Trigonal SnGeSeTe from first principles

The starting structure is that of GeSe (Fm-3m), with half of the Se replaced by Te and half of the Ge replaced by Sn in one ordered arrangement.

Our DFT code relaxed the cell in rVV10, with our DFT code's soft PAW datasets, plane waves to 420 eV, Gaussian smearing of 0.1 eV. That geometry also served for the hybrid HSE06@PBE (GPAW), r2SCAN (VASP) and PW91 (VASP).

Computing times, on virtual CPUs of a shared Intel Xeon (Granite Rapids) server
Method | k-points | One run
rVV10 (our DFT code) | 10×10×10 | 3.6 min on 1 CPU
PW91 (VASP) | 10×10×10 | not given
r2SCAN (VASP) | 10×10×10 | not given
HSE06@PBE (GPAW) | 6×6×6 | not given
One run is the wall time to compute the 4-atom cell from scratch, at fixed geometry with those k-points, plus any analysis of its bands, orbitals and charges, which differs between methods.

Spin-orbit coupling is left out of the properties listed below, though the crystal holds Te. The geometry comes from the rVV10 functional, which tends to make lattice constants too large, by up to about 3%.

The crystal is trigonal (R3m). Its primitive cell in JSON:
{"lattice_angstrom": [[-4.2869, 0.0, 0.0], [2.1435, -3.7126, 0.0], [2.1435, 1.2375, 7.3568]], "species": ["Ge", "Se", "Sn", "Te"], "fractional": [[0.006, 0.503, 0.509], [0.4932, 0.7466, 0.2398], [0.0251, 0.0125, 0.0376], [0.4757, 0.2379, 0.7136]]}

Sn has 3 Se at 2.89 and 3 Te at 3.44 Å; Ge has 3 Te at 2.90 Å.

The polar vibrations of monochalcogenides of Ge, Sn or Pb are sensitive to the pseudopotential, the basis and, with a narrow gap or none, the k-mesh. Under one functional, two programs can differ on them by tens of cm⁻¹, and even on whether the cell is stable, so a difference between methods needn't come from the functional. At 0 K, rVV10 finds no imaginary vibration at the zone centre.

Property | Method and value
Band gap (eV) | rVV10 gives 0.48, HSE06@PBE gives 0.74, r2SCAN gives 0.62, PW91 gives 0.49
Formation energy (eV/atom) | rVV10 gives −0.291
Volume per atom (Å³) | rVV10 gives 29.27
Harmonic-mean electron mass (m_e) | r2SCAN gives 0.225, PW91 gives 0.269
Highest TO phonon at Γ (cm⁻¹) | rVV10 gives 163

In rVV10 the gap is nearly direct; the valence edge is mainly Te p and Se p; the conduction edge is mainly Sn p and Ge p. Local-orbital LDA in the program CP2K disagrees on the volume per atom, giving 25.96 Å³.